Relaxed structures: BaTiO3

In BaTiO3, every Ti atom was replaced by Sn, Re or Pb. Each began in the structure of BaTiO3, and the atoms and the lattice relaxed within its symmetry.

BaSnO3 (P63/mmc), unstable to distortion according to a learned potential, relaxed in PBEsol (VASP):
{"group": "P6_3/mmc", "cell": {"a": 5.873, "c": 5.432}, "sites": [["Ba", "2d", "1/3", "2/3", 0.75], ["O", "6h", 0.1568, 0.3136, 0.25], ["Sn", "2a", 0, 0, 0]]}

BaReO3 (P63/mmc), unstable to distortion according to a learned potential, relaxed in PBEsol (VASP):
{"group": "P6_3/mmc", "cell": {"a": 5.694, "c": 5.305}, "sites": [["Ba", "2d", "1/3", "2/3", 0.75], ["O", "6h", 0.1541, 0.3083, 0.25], ["Re", "2a", 0, 0, 0]]}

BaPbO3 (P63/mmc), unstable to distortion according to a learned potential, relaxed in PBEsol (VASP):
{"group": "P6_3/mmc", "cell": {"a": 5.923, "c": 5.724}, "sites": [["Ba", "2d", "1/3", "2/3", 0.75], ["O", "6h", 0.1629, 0.3258, 0.25], ["Pb", "2a", 0, 0, 0]]}

BaSnO3 (P63/mmc), held on the lattice of BaTiO3, relaxed in PBEsol (VASP):
{"group": "P6_3/mmc", "cell": {"a": 5.755, "c": 5.036}, "sites": [["Ba", "2d", "1/3", "2/3", 0.75], ["O", "6h", 0.1638, 0.3276, 0.25], ["Sn", "2a", 0, 0, 0]]}
